Relaxed structures: TiW

One point defect at a time was put into TiW: Ti vacancy; W vacancy. The perfect cell has 32 atoms. Its lattice was held, and the atoms relaxed.

A neutral Ti vacancy in TiW (Cmmm), 32-atom cell, relaxed in PBE (VASP):
{"group": "Immm", "cell": {"a": 8.974, "b": 9.085, "c": 12.693}, "sites": [["Ti", "2b", 0, 0.5, 0.5], ["Ti", "2c", 0, 0, 0.5], ["Ti", "2d", 0, 0.5, 0], ["Ti", "4i", 0, 0, 0.2582], ["Ti", "4j", 0, 0.5, 0.2438], ["Ti", "8l", 0, 0.2297, 0.1174], ["Ti", "8l", 0, 0.2566, 0.3731], ["W", "8k", 0.25, 0.25, 0.25], ["W", "8m", 0.2459, 0, 0.1207], ["W", "8m", 0.2482, 0.5, 0.1262], ["W", "8n", 0.2453, 0.247, 0.5]]}

A neutral W vacancy in TiW (Cmmm), 32-atom cell, relaxed in PBE (VASP):
{"group": "Immm", "cell": {"a": 8.974, "b": 9.085, "c": 12.693}, "sites": [["Ti", "8k", 0.25, 0.25, 0.25], ["Ti", "8m", 0.2304, 0.5, 0.3817], ["Ti", "8m", 0.2461, 0, 0.3731], ["Ti", "8n", 0.2435, 0.2565, 0], ["W", "2a", 0, 0, 0], ["W", "2c", 0, 0, 0.5], ["W", "2d", 0, 0.5, 0], ["W", "4i", 0, 0, 0.2467], ["W", "4j", 0, 0.5, 0.2469], ["W", "8l", 0, 0.2474, 0.1249], ["W", "8l", 0, 0.25, 0.3763]]}
